Relaxed structures: CaNiN

In CaNiN, one N atom in 8 was replaced by B, C or P. All runs used one cell of 24 atoms, in which the atoms and the lattice relaxed.

CaNiN (P42/mmc), relaxed in r2SCAN:
{"group": "P4_2/mmc", "cell": {"a": 3.528, "c": 7.022}, "sites": [["Ca", "2e", 0, 0, 0.25], ["N", "2c", 0, 0.5, 0], ["Ni", "2b", 0.5, 0.5, 0]]}

CaNiN (P42/mmc), relaxed in PBEsol:
{"group": "P4_2/mmc", "cell": {"a": 3.513, "c": 6.953}, "sites": [["Ca", "2e", 0, 0, 0.25], ["N", "2c", 0, 0.5, 0], ["Ni", "2b", 0.5, 0.5, 0]]}

CaNiN (P42/mmc), relaxed in HSE06:
{"group": "P4_2/mmc", "cell": {"a": 3.527, "c": 7.045}, "sites": [["Ca", "2e", 0, 0, 0.25], ["N", "2c", 0, 0.5, 0], ["Ni", "2b", 0.5, 0.5, 0]]}

CaNiN (P42/mmc), relaxed in HSE12:
{"group": "P4_2/mmc", "cell": {"a": 3.521, "c": 7.042}, "sites": [["Ca", "2e", 0, 0, 0.25], ["N", "2c", 0, 0.5, 0], ["Ni", "2b", 0.5, 0.5, 0]]}

B substituting for N in CaNiN (P42/mmc), 1 in 8, relaxed in r2SCAN:
{"group": "Immm", "cell": {"a": 7.065, "b": 7.159, "c": 14.125}, "sites": [["B", "2a", 0, 0, 0], ["Ca", "8m", 0.242, 0.5, 0.3713], ["Ca", "8m", 0.2496, 0.5, 0.1236], ["N", "2b", 0, 0.5, 0.5], ["N", "2c", 0, 0, 0.5], ["N", "2d", 0, 0.5, 0], ["N", "8k", 0.25, 0.25, 0.25], ["Ni", "4g", 0, 0.2511, 0], ["Ni", "4h", 0, 0.2508, 0.5], ["Ni", "8l", 0, 0.2483, 0.2491]]}

B substituting for N in CaNiN (P42/mmc), 1 in 8, relaxed in PBEsol:
{"group": "Immm", "cell": {"a": 7.031, "b": 7.132, "c": 13.97}, "sites": [["B", "2a", 0, 0, 0], ["Ca", "8m", 0.2422, 0.5, 0.3715], ["Ca", "8m", 0.2495, 0.5, 0.1237], ["N", "2b", 0, 0.5, 0.5], ["N", "2c", 0, 0, 0.5], ["N", "2d", 0, 0.5, 0], ["N", "8k", 0.25, 0.25, 0.25], ["Ni", "4g", 0, 0.2521, 0], ["Ni", "4h", 0, 0.2507, 0.5], ["Ni", "8l", 0, 0.2481, 0.2488]]}

B substituting for N in CaNiN (P42/mmc), 1 in 8, relaxed in HSE06:
{"group": "Immm", "cell": {"a": 7.052, "b": 7.174, "c": 14.165}, "sites": [["B", "2b", 0, 0.5, 0.5], ["Ca", "8m", 0.2417, 0, 0.1288], ["Ca", "8m", 0.25, 0, 0.377], ["N", "2a", 0, 0, 0], ["N", "2c", 0, 0, 0.5], ["N", "2d", 0, 0.5, 0], ["N", "8k", 0.25, 0.25, 0.25], ["Ni", "4g", 0, 0.249, 0], ["Ni", "4h", 0, 0.2503, 0.5], ["Ni", "8l", 0, 0.2515, 0.2511]]}

B substituting for N in CaNiN (P42/mmc), 1 in 8, relaxed in HSE12:
{"group": "Immm", "cell": {"a": 7.015, "b": 7.205, "c": 14.168}, "sites": [["B", "2a", 0, 0, 0], ["Ca", "8m", 0.2395, 0.5, 0.3714], ["Ca", "8m", 0.2486, 0, 0.3772], ["N", "2b", 0, 0.5, 0.5], ["N", "2c", 0, 0, 0.5], ["N", "2d", 0, 0.5, 0], ["N", "8k", 0.25, 0.25, 0.25], ["Ni", "4g", 0, 0.249, 0], ["Ni", "4h", 0, 0.2503, 0.5], ["Ni", "8l", 0, 0.2484, 0.2484]]}

C substituting for N in CaNiN (P42/mmc), 1 in 8, relaxed in r2SCAN:
{"group": "Immm", "cell": {"a": 7.056, "b": 7.067, "c": 14.163}, "sites": [["C", "2a", 0, 0, 0], ["Ca", "8m", 0.2461, 0.5, 0.3725], ["Ca", "8m", 0.2493, 0.5, 0.1246], ["N", "2b", 0, 0.5, 0.5], ["N", "2c", 0, 0, 0.5], ["N", "2d", 0, 0.5, 0], ["N", "8k", 0.25, 0.25, 0.25], ["Ni", "4g", 0, 0.2475, 0], ["Ni", "4h", 0, 0.2506, 0.5], ["Ni", "8l", 0, 0.249, 0.2499]]}

C substituting for N in CaNiN (P42/mmc), 1 in 8, relaxed in PBEsol:
{"group": "Immm", "cell": {"a": 7.024, "b": 7.041, "c": 14.01}, "sites": [["C", "2a", 0, 0, 0], ["Ca", "8m", 0.2464, 0.5, 0.3727], ["Ca", "8m", 0.2492, 0.5, 0.1246], ["N", "2b", 0, 0.5, 0.5], ["N", "2c", 0, 0, 0.5], ["N", "2d", 0, 0.5, 0], ["N", "8k", 0.25, 0.25, 0.25], ["Ni", "4g", 0, 0.2482, 0], ["Ni", "4h", 0, 0.2505, 0.5], ["Ni", "8l", 0, 0.2489, 0.2498]]}

C substituting for N in CaNiN (P42/mmc), 1 in 8, relaxed in HSE06:
{"group": "Immm", "cell": {"a": 7.047, "b": 7.071, "c": 14.223}, "sites": [["C", "2a", 0, 0, 0], ["Ca", "8m", 0.2454, 0.5, 0.3719], ["Ca", "8m", 0.2498, 0.5, 0.1242], ["N", "2b", 0, 0.5, 0.5], ["N", "2c", 0, 0, 0.5], ["N", "2d", 0, 0.5, 0], ["N", "8k", 0.25, 0.25, 0.25], ["Ni", "4g", 0, 0.2463, 0], ["Ni", "4h", 0, 0.2509, 0.5], ["Ni", "8l", 0, 0.249, 0.2497]]}

C substituting for N in CaNiN (P42/mmc), 1 in 8, relaxed in HSE12:
{"group": "Immm", "cell": {"a": 7.021, "b": 7.081, "c": 14.209}, "sites": [["C", "2a", 0, 0, 0], ["Ca", "8m", 0.2439, 0.5, 0.3722], ["Ca", "8m", 0.249, 0, 0.3764], ["N", "2b", 0, 0.5, 0.5], ["N", "2c", 0, 0, 0.5], ["N", "2d", 0, 0.5, 0], ["N", "8k", 0.25, 0.25, 0.25], ["Ni", "4g", 0, 0.2458, 0], ["Ni", "4h", 0, 0.2511, 0.5], ["Ni", "8l", 0, 0.2489, 0.2492]]}

P substituting for N in CaNiN (P42/mmc), 1 in 8, relaxed in r2SCAN:
{"group": "Immm", "cell": {"a": 7.102, "b": 7.328, "c": 14.251}, "sites": [["Ca", "8m", 0.2295, 0, 0.1336], ["Ca", "8m", 0.247, 0.5, 0.1241], ["N", "2a", 0, 0, 0], ["N", "2c", 0, 0, 0.5], ["N", "2d", 0, 0.5, 0], ["N", "8k", 0.25, 0.25, 0.25], ["Ni", "4g", 0, 0.2494, 0], ["Ni", "4h", 0, 0.2308, 0.5], ["Ni", "8l", 0, 0.2528, 0.2516], ["P", "2b", 0, 0.5, 0.5]]}

P substituting for N in CaNiN (P42/mmc), 1 in 8, relaxed in PBEsol:
{"group": "Immm", "cell": {"a": 7.063, "b": 7.303, "c": 14.093}, "sites": [["Ca", "8m", 0.2294, 0, 0.1336], ["Ca", "8m", 0.2472, 0.5, 0.1241], ["N", "2a", 0, 0, 0], ["N", "2c", 0, 0, 0.5], ["N", "2d", 0, 0.5, 0], ["N", "8k", 0.25, 0.25, 0.25], ["Ni", "4g", 0, 0.2496, 0], ["Ni", "4h", 0, 0.2306, 0.5], ["Ni", "8l", 0, 0.2532, 0.252], ["P", "2b", 0, 0.5, 0.5]]}

P substituting for N in CaNiN (P42/mmc), 1 in 8, relaxed in HSE06:
{"group": "Immm", "cell": {"a": 7.07, "b": 7.359, "c": 14.34}, "sites": [["Ca", "8m", 0.2289, 0.5, 0.3657], ["Ca", "8m", 0.2446, 0, 0.3766], ["N", "2b", 0, 0.5, 0.5], ["N", "2c", 0, 0, 0.5], ["N", "2d", 0, 0.5, 0], ["N", "8k", 0.25, 0.25, 0.25], ["Ni", "4g", 0, 0.269, 0], ["Ni", "4h", 0, 0.2526, 0.5], ["Ni", "8l", 0, 0.2475, 0.2479], ["P", "2a", 0, 0, 0]]}

P substituting for N in CaNiN (P42/mmc), 1 in 8, relaxed in HSE12:
{"group": "Immm", "cell": {"a": 7.063, "b": 7.346, "c": 14.328}, "sites": [["Ca", "8m", 0.2291, 0, 0.1348], ["Ca", "8m", 0.2445, 0.5, 0.1234], ["N", "2a", 0, 0, 0], ["N", "2c", 0, 0, 0.5], ["N", "2d", 0, 0.5, 0], ["N", "8k", 0.25, 0.25, 0.25], ["Ni", "4g", 0, 0.2466, 0], ["Ni", "4h", 0, 0.2312, 0.5], ["Ni", "8l", 0, 0.2524, 0.2521], ["P", "2b", 0, 0.5, 0.5]]}
